Relaxed structures: CB4Cl6O

Shear strain was applied to CB4Cl6O between [0001] and [11-20]. The strain is the decrease of the right angle between them, in hundredths of a radian. Only the atoms relaxed in the strained cells.

CB4Cl6O (R3m), relaxed in rev-vdW-DF2 (CP2K):
{"group": "R3m", "cell": {"a": 10.857, "c": 7.483}, "sites": [["B", "3a", 0, 0, 0.302], ["B", "9b", 0.0866, 0.1732, 0.234], ["C", "3a", 0, 0, 0.5027], ["Cl", "9b", 0.0182, 0.5091, 0.0562], ["Cl", "9b", 0.1094, 0.2188, 0.0053], ["O", "3a", 0, 0, 0.6565]]}

CB4Cl6O (R3m), +1.5% shear strain between [0001] and [11-20], relaxed in HSE06+D3 (VASP):
12
Lattice="2.5783 5.6292 -3.239 2.5366 0.0192 6.4779 2.4948 -5.5909 -3.239" pbc="T T T"
Cl 4.974 0.04 -4.418
Cl 4.678 -2.517 -1.468
Cl 4.671 2.592 -1.482
B 5.826 -1.369 -0.816
B 5.822 1.456 -0.816
O 2.682 0.029 0.001
C 3.814 0.036 0.001
B 5.317 0.043 0
B 5.824 0.043 1.631
Cl 4.929 -3.795 2.215
Cl 5.018 3.857 2.202
Cl 4.676 0.026 2.95

CB4Cl6O (R3m), +1.5% shear strain between [0001] and [11-20], relaxed in rVV10 (our DFT code):
12
Lattice="2.5059 5.4241 -3.1209 2.4654 0.0185 6.2419 2.4249 -5.3871 -3.1209" pbc="T T T"
Cl 4.913 0.05 -4.182
Cl 4.516 -2.535 -1.481
Cl 4.505 2.606 -1.488
B 5.673 -1.373 -0.819
B 5.667 1.457 -0.815
O 2.512 0.015 0.001
C 3.651 0.029 0.001
B 5.156 0.04 0
B 5.671 0.045 1.634
Cl 4.867 -3.589 2.099
Cl 4.957 3.654 2.08
Cl 4.511 0.029 2.969

CB4Cl6O (R3m), +1.5% shear strain between [0001] and [11-20], relaxed in r2SCAN+D3(BJ) (our DFT code):
12
Lattice="2.5297 5.4666 -3.1454 2.4888 0.0186 6.2908 2.4479 -5.4294 -3.1454" pbc="T T T"
Cl 4.928 0.048 -4.245
Cl 4.575 -2.521 -1.474
Cl 4.56 2.593 -1.479
B 5.724 -1.367 -0.815
B 5.715 1.451 -0.812
O 2.578 0.016 0.001
C 3.707 0.029 0.001
B 5.206 0.039 0
B 5.72 0.045 1.627
Cl 4.881 -3.644 2.129
Cl 4.973 3.708 2.113
Cl 4.569 0.031 2.953

CB4Cl6O (R3m), +1.5% shear strain between [0001] and [11-20], relaxed in rev-vdW-DF2 (CP2K):
12
Lattice="2.5349 5.4472 -3.1342 2.4939 0.0186 6.2685 2.4529 -5.4101 -3.1342" pbc="T T T"
Cl 4.948 0.047 -4.211
Cl 4.572 -2.531 -1.478
Cl 4.563 2.602 -1.486
B 5.734 -1.369 -0.816
B 5.729 1.452 -0.813
O 2.57 0.018 0.001
C 3.72 0.03 0
B 5.222 0.04 0
B 5.731 0.044 1.629
Cl 4.904 -3.616 2.115
Cl 4.992 3.679 2.095
Cl 4.568 0.029 2.964

CB4Cl6O (R3m), +3% shear strain between [0001] and [11-20], relaxed in HSE06+D3 (VASP):
12
Lattice="2.62 5.6484 -3.239 2.5366 0.0384 6.4779 2.4531 -5.5717 -3.239" pbc="T T T"
Cl 4.974 0.084 -4.418
Cl 4.685 -2.48 -1.462
Cl 4.664 2.628 -1.488
B 5.83 -1.325 -0.816
B 5.817 1.499 -0.816
O 2.682 0.053 0.002
C 3.814 0.069 0.001
B 5.317 0.085 0.001
B 5.825 0.087 1.632
Cl 4.882 -3.763 2.22
Cl 5.064 3.89 2.194
Cl 4.677 0.053 2.951

CB4Cl6O (R3m), +3% shear strain between [0001] and [11-20], relaxed in rVV10 (our DFT code):
12
Lattice="2.5465 5.4426 -3.1209 2.4654 0.037 6.2419 2.3843 -5.3686 -3.1209" pbc="T T T"
Cl 4.914 0.099 -4.182
Cl 4.52 -2.498 -1.478
Cl 4.499 2.639 -1.492
B 5.676 -1.331 -0.821
B 5.663 1.498 -0.814
O 2.512 0.03 0.004
C 3.651 0.057 0.003
B 5.156 0.079 0.001
B 5.672 0.09 1.635
Cl 4.822 -3.558 2.107
Cl 5 3.687 2.068
Cl 4.514 0.058 2.97

CB4Cl6O (R3m), +4.5% shear strain between [0001] and [11-20], relaxed in HSE06+D3 (VASP):
12
Lattice="2.6617 5.6676 -3.239 2.5366 0.0576 6.4779 2.4114 -5.5525 -3.239" pbc="T T T"
Cl 4.976 0.126 -4.419
Cl 4.688 -2.441 -1.456
Cl 4.657 2.664 -1.495
B 5.832 -1.281 -0.817
B 5.813 1.542 -0.816
O 2.683 0.079 0.006
C 3.814 0.104 0.004
B 5.317 0.127 0.002
B 5.827 0.131 1.632
Cl 4.834 -3.732 2.223
Cl 5.108 3.922 2.184
Cl 4.681 0.08 2.952

CB4Cl6O (R3m), +4.5% shear strain between [0001] and [11-20], relaxed in rVV10 (our DFT code):
12
Lattice="2.587 5.4611 -3.1209 2.4654 0.0555 6.2419 2.3438 -5.3501 -3.1209" pbc="T T T"
Cl 4.915 0.149 -4.183
Cl 4.524 -2.461 -1.475
Cl 4.491 2.672 -1.497
B 5.678 -1.288 -0.824
B 5.659 1.538 -0.813
O 2.513 0.044 0.008
C 3.652 0.086 0.006
B 5.156 0.118 0.003
B 5.674 0.135 1.636
Cl 4.775 -3.527 2.112
Cl 5.043 3.721 2.054
Cl 4.518 0.086 2.973

CB4Cl6O (R3m), +4.5% shear strain between [0001] and [11-20], relaxed in r2SCAN+D3(BJ) (our DFT code):
12
Lattice="2.6116 5.5039 -3.1454 2.4888 0.0559 6.2908 2.366 -5.3921 -3.1454" pbc="T T T"
Cl 4.93 0.14 -4.246
Cl 4.583 -2.446 -1.469
Cl 4.547 2.661 -1.487
B 5.729 -1.281 -0.819
B 5.707 1.533 -0.81
O 2.579 0.052 0.008
C 3.707 0.089 0.006
B 5.206 0.119 0.003
B 5.723 0.134 1.628
Cl 4.788 -3.582 2.139
Cl 5.061 3.773 2.09
Cl 4.575 0.091 2.957

CB4Cl6O (R3m), +4.5% shear strain between [0001] and [11-20], relaxed in rev-vdW-DF2 (CP2K):
12
Lattice="2.6169 5.4844 -3.1342 2.4939 0.0557 6.2685 2.3709 -5.3729 -3.1342" pbc="T T T"
Cl 4.95 0.143 -4.211
Cl 4.582 -2.458 -1.47
Cl 4.549 2.669 -1.494
B 5.74 -1.284 -0.82
B 5.72 1.534 -0.81
O 2.571 0.054 0.002
C 3.721 0.089 0.004
B 5.222 0.119 0.003
B 5.734 0.133 1.63
Cl 4.81 -3.553 2.129
Cl 5.081 3.746 2.07
Cl 4.573 0.087 2.967
